Relaxed structures: AlScO3

In AlScO3, every Al atom was replaced by Ga, Y or In. Each began in the structure of AlScO3, and the atoms and the lattice relaxed within its symmetry.

GaScO3 (P3m1), relaxed in PBE+D3(BJ) (VASP):
{"group": "P3m1", "cell": {"a": 3.199, "c": 6.692}, "sites": [["Ga", "1b", "1/3", "2/3", 0.6499], ["O", "1a", 0, 0, 0.7229], ["O", "1b", "1/3", "2/3", 0.3763], ["O", "1c", "2/3", "1/3", 0.0626], ["Sc", "1a", 0, 0, 0.1883]]}

YScO3 (P3m1), relaxed in PBE+D3(BJ) (VASP):
{"group": "P3m1", "cell": {"a": 3.525, "c": 5.711}, "sites": [["O", "1a", 0, 0, 0.631], ["O", "1b", "1/3", "2/3", 0.3317], ["O", "1c", "2/3", "1/3", 0.9982], ["Sc", "1a", 0, 0, 0.2675], ["Y", "1b", "1/3", "2/3", 0.7717]]}

InScO3 (P3m1), relaxed in PBE+D3(BJ) (VASP):
{"group": "P3m1", "cell": {"a": 3.403, "c": 6.493}, "sites": [["In", "1b", "1/3", "2/3", 0.666], ["O", "1a", 0, 0, 0.7609], ["O", "1b", "1/3", "2/3", 0.3512], ["O", "1c", "2/3", "1/3", 0.0563], ["Sc", "1a", 0, 0, 0.1657]]}

GaScO3 (P3m1), held on the lattice of AlScO3, relaxed in PBE+D3(BJ) (VASP):
{"group": "P3m1", "cell": {"a": 3.131, "c": 6.564}, "sites": [["Ga", "1b", "1/3", "2/3", 0.6549], ["O", "1a", 0, 0, 0.7297], ["O", "1b", "1/3", "2/3", 0.3768], ["O", "1c", "2/3", "1/3", 0.0527], ["Sc", "1a", 0, 0, 0.1859]]}
